Triclinic Cu8Te3SeS4 from first principles

This crystal was derived from Ag2TeS (Cmc21) by replacing Ag by Cu, then replacing 25% of the Te by Se in an ordered pattern.

How was it computed?
We optimised the atoms and lattice with plane-wave PBEsol. We then ran the hybrid HSE06 on the result. For comparison we relaxed it with the machine-learned potential PET-OMAD-S.

Computing times, on virtual CPUs of a shared AMD EPYC server
Method | k-points | One run
PBEsol | 6×6×6 | 4.4 min on 2 CPUs
r2SCAN | 6×6×6 | 1.9 min on 4 CPUs
HSE06 | 6×6×6 | 2.6 min on 16 CPUs
PET-OMAD-S | n/a | under 1 s on 1 CPU
One run is the wall time to compute the 16-atom cell from scratch, at fixed geometry with those k-points, plus any analysis of its bands, orbitals and charges, which differs between methods.

The formation energy's elemental references include the S8 molecule. HSE06 tends to make a metal's bands too wide and its moments too large, so a GGA is often nearer to measurement. The density of states is a broadened average over interpolated bands, and can be 20% or more from the value at the Fermi level itself.

Where are the atoms?
The crystal is triclinic, P1 (No. 1), with a = 5.304 Å, b = 7.722 Å, c = 8.768 Å, α = 110.0°, β = 100.4°, γ = 107.5°. Its sites are S (0.525, 0.923, 0.154), (0.034, 0.424, 0.146), (0.385, 0.986, 0.667), (0.873, 0.478, 0.658); Cu (0.643, 0.429, 0.999), (0.177, 0.965, 0.002), (0.597, 0.813, 0.518), (0.072, 0.306, 0.496), (0.807, 0.193, 0.690), (0.284, 0.688, 0.678), (0.116, 0.736, 0.166), (0.670, 0.241, 0.191); Se (0.169, 0.223, 0.919); Te (0.680, 0.717, 0.915), (0.997, 0.946, 0.419), (0.483, 0.444, 0.408).

What does the calculation predict?
Property | Method and value
Formation energy (eV/atom) | PBEsol gives −0.036, PET-OMAD-S gives −0.049
Volume per atom (Å³) | PBEsol gives 19.08, PET-OMAD-S gives 19.15
Density of states within 0.4 eV of E_F (states/eV per atom) | PBEsol gives 0.25, HSE06 gives 0.11

It has no band gap in PBEsol. It has none in HSE06 either.

What is known of its stability?
At 0 K, PET-OMAD-S finds almost no stiffness against one strain.